Computed properties of BaSr2CaZr2Ti2O12 (R3m)

BaSr2CaZr2Ti2O12 was built from BaSr3Zr2Ti2O12 (R3m) by replacing 33.3% of the Sr by Ca in an ordered pattern.

r2SCAN: meta-GGA DFT (VASP), gave the structure
HSE06: hybrid DFT (VASP), at the r2SCAN geometry

Computing times, on virtual CPUs of a shared Intel Xeon server
Method | k-points | One run
r2SCAN (VASP) | 5×5×5 | not given
r2SCAN (GPAW) | 5×5×5 | 54 min on 8 CPUs
LAK (VASP) | 5×5×5 | not given
LC-ωPBE (VASP) | 3×3×3 | not given
HSE06 (VASP) | 3×3×3 | not given
One run is the wall time to compute the 20-atom cell from scratch, at fixed geometry with those k-points, plus any analysis of its bands, orbitals and charges, which differs between methods.

A machine-learned potential finds that this structure, once disturbed, distorts and gains at least 25 meV per atom.

{"space_group": "R3m (No. 160, hexagonal axes)", "abc_angstrom": [5.703, 5.703, 28.308], "angles": [90, 90, 120], "sites": [["O", "9b", 0.1691, 0.3381, 0.3298], ["O", "9b", 0.1666, 0.3332, 0.0855], ["O", "9b", 0.0013, 0.5006, 0.25], ["O", "9b", 0.3504, 0.1752, 0.1697], ["Ti", "3a", 0, 0, 0.882], ["Ti", "3a", 0, 0, 0.6286], ["Ca", "3a", 0, 0, 0.7704], ["Sr", "3a", 0, 0, 0.5095], ["Sr", "3a", 0, 0, 0.2539], ["Zr", "3a", 0, 0, 0.3774], ["Zr", "3a", 0, 0, 0.1301], ["Ba", "3a", 0, 0, 0.0018]]}

Band gap (eV): r2SCAN gives 2.98, HSE06 gives 4.06
Formation energy (eV/atom): r2SCAN gives −3.514
Volume per atom (Å³): r2SCAN gives 13.29
Harmonic-mean electron mass (m_e): r2SCAN gives 0.986

In r2SCAN the gap is direct; the valence edge is mainly O p; the conduction edge is mainly Ti d. LC-ωPBE typically makes a semiconductor's gap 4.5 eV too wide. The hybrid LC-ωPBE in the program VASP disagrees on the band gap, giving 9.47 eV.

At 0 K, the machine-learned potential SevenNet-l3i5 finds it unstable, with imaginary vibration at the zone centre (down to 174i cm⁻¹).